Relaxed structures: WMo3S6Se2

Hydrostatic pressure was applied to WMo3S6Se2. The atoms and the lattice relaxed at each pressure.

WMo3S6Se2 (Cm), at 2 GPa, relaxed in r2SCAN+D3(BJ) (VASP):
{"group": "Cm", "cell": {"a": 25.013, "b": 3.184, "c": 5.511, "beta": 102.29}, "sites": [["Mo", "2a", 0.1222, 0, 0.7835], ["Mo", "2a", 0.3777, 0.5, 0.2127], ["Mo", "2a", 0.3779, 0, 0.7178], ["S", "2a", 0.0586, 0, 0.3892], ["S", "2a", 0.0596, 0.5, 0.8919], ["S", "2a", 0.1854, 0, 0.5127], ["S", "2a", 0.3146, 0, 0.987], ["S", "2a", 0.4402, 0.5, 0.6084], ["S", "2a", 0.4413, 0, 0.1104], ["Se", "2a", 0.1923, 0.5, 0.0182], ["Se", "2a", 0.308, 0.5, 0.482], ["W", "2a", 0.1222, 0.5, 0.2862]]}

WMo3S6Se2 (Cm), at 2 GPa, relaxed in PBE+D3(BJ) (VASP):
{"group": "Cm", "cell": {"a": 24.593, "b": 3.163, "c": 5.473, "beta": 102.41}, "sites": [["Mo", "2a", 0.1221, 0.5, 0.2823], ["Mo", "2a", 0.1224, 0, 0.7872], ["Mo", "2a", 0.3778, 0.5, 0.2165], ["S", "2a", 0.0572, 0.5, 0.888], ["S", "2a", 0.0582, 0, 0.3901], ["S", "2a", 0.187, 0.5, 0.0147], ["S", "2a", 0.3128, 0.5, 0.485], ["S", "2a", 0.4421, 0, 0.1101], ["S", "2a", 0.443, 0.5, 0.612], ["Se", "2a", 0.194, 0, 0.5196], ["Se", "2a", 0.3057, 0, 0.9807], ["W", "2a", 0.3777, 0, 0.7138]]}

WMo3S6Se2 (Cm), at 4 GPa, relaxed in r2SCAN+D3(BJ) (VASP):
{"group": "Cm", "cell": {"a": 24.599, "b": 3.168, "c": 5.483, "beta": 102.46}, "sites": [["Mo", "2a", 0.1221, 0.5, 0.2825], ["Mo", "2a", 0.1223, 0, 0.7875], ["Mo", "2a", 0.3778, 0.5, 0.2162], ["S", "2a", 0.0576, 0.5, 0.8886], ["S", "2a", 0.0586, 0, 0.3906], ["S", "2a", 0.1865, 0.5, 0.0148], ["S", "2a", 0.3134, 0.5, 0.4854], ["S", "2a", 0.4416, 0, 0.1091], ["S", "2a", 0.4425, 0.5, 0.6118], ["Se", "2a", 0.1932, 0, 0.5194], ["Se", "2a", 0.3065, 0, 0.9806], ["W", "2a", 0.3777, 0, 0.7136]]}

WMo3S6Se2 (Cm), at 4 GPa, relaxed in PBE+D3(BJ) (VASP):
{"group": "Cm", "cell": {"a": 24.232, "b": 3.146, "c": 5.444, "beta": 102.55}, "sites": [["Mo", "2a", 0.1221, 0.5, 0.2826], ["Mo", "2a", 0.1224, 0, 0.7874], ["Mo", "2a", 0.3779, 0.5, 0.2163], ["S", "2a", 0.0562, 0.5, 0.887], ["S", "2a", 0.0571, 0, 0.3892], ["S", "2a", 0.1881, 0.5, 0.0164], ["S", "2a", 0.3117, 0.5, 0.4832], ["S", "2a", 0.4432, 0, 0.1111], ["S", "2a", 0.4441, 0.5, 0.6129], ["Se", "2a", 0.1951, 0, 0.5207], ["Se", "2a", 0.3046, 0, 0.9796], ["W", "2a", 0.3777, 0, 0.7136]]}

WMo3S6Se2 (Cm), at 6 GPa, relaxed in r2SCAN+D3(BJ) (VASP):
{"group": "Cm", "cell": {"a": 24.289, "b": 3.153, "c": 5.457, "beta": 102.59}, "sites": [["Mo", "2a", 0.1221, 0.5, 0.2828], ["Mo", "2a", 0.1224, 0, 0.7877], ["Mo", "2a", 0.3778, 0.5, 0.216], ["S", "2a", 0.0568, 0.5, 0.8877], ["S", "2a", 0.0577, 0, 0.3899], ["S", "2a", 0.1875, 0.5, 0.0162], ["S", "2a", 0.3124, 0.5, 0.4839], ["S", "2a", 0.4425, 0, 0.11], ["S", "2a", 0.4434, 0.5, 0.6125], ["Se", "2a", 0.1941, 0, 0.5204], ["Se", "2a", 0.3056, 0, 0.9796], ["W", "2a", 0.3777, 0, 0.7134]]}

WMo3S6Se2 (Cm), at 6 GPa, relaxed in PBE+D3(BJ) (VASP):
{"group": "Cm", "cell": {"a": 23.955, "b": 3.13, "c": 5.417, "beta": 102.65}, "sites": [["Mo", "2a", 0.1221, 0, 0.7837], ["Mo", "2a", 0.3776, 0.5, 0.2127], ["Mo", "2a", 0.378, 0, 0.7174], ["S", "2a", 0.0551, 0, 0.3862], ["S", "2a", 0.0559, 0.5, 0.8879], ["S", "2a", 0.1892, 0, 0.5179], ["S", "2a", 0.311, 0, 0.9826], ["S", "2a", 0.4438, 0.5, 0.6117], ["S", "2a", 0.4446, 0, 0.1139], ["Se", "2a", 0.1963, 0.5, 0.0209], ["Se", "2a", 0.3041, 0.5, 0.4787], ["W", "2a", 0.1223, 0.5, 0.2863]]}
